Relaxed structures: MgO

The crystal structure of MgO was changed from rocksalt to wurtzite or zinc blende. The composition was held, and the atoms and the lattice relaxed within each structure's symmetry.

MgO (Fm-3m), relaxed in revPBE (GPAW):
{"group": "Fm-3m", "cell": {"a": 4.287}, "sites": [["Mg", "4a", 0, 0, 0], ["O", "4b", 0, 0, 0.5]]}

MgO (P63mc), relaxed in r2SCAN+D3(BJ) (GPAW):
{"group": "P6_3mc", "cell": {"a": 3.291, "c": 4.981}, "sites": [["Mg", "2b", "1/3", "2/3", 0.9883], ["O", "2b", "1/3", "2/3", 0.3867]]}

MgO (F-43m), relaxed in revPBE (GPAW):
{"group": "F-43m", "cell": {"a": 4.651}, "sites": [["Mg", "4a", 0, 0, 0], ["O", "4c", 0.25, 0.25, 0.25]]}

MgO (F-43m), relaxed in r2SCAN+D3(BJ) (GPAW):
{"group": "F-43m", "cell": {"a": 4.554}, "sites": [["Mg", "4a", 0, 0, 0], ["O", "4c", 0.25, 0.25, 0.25]]}
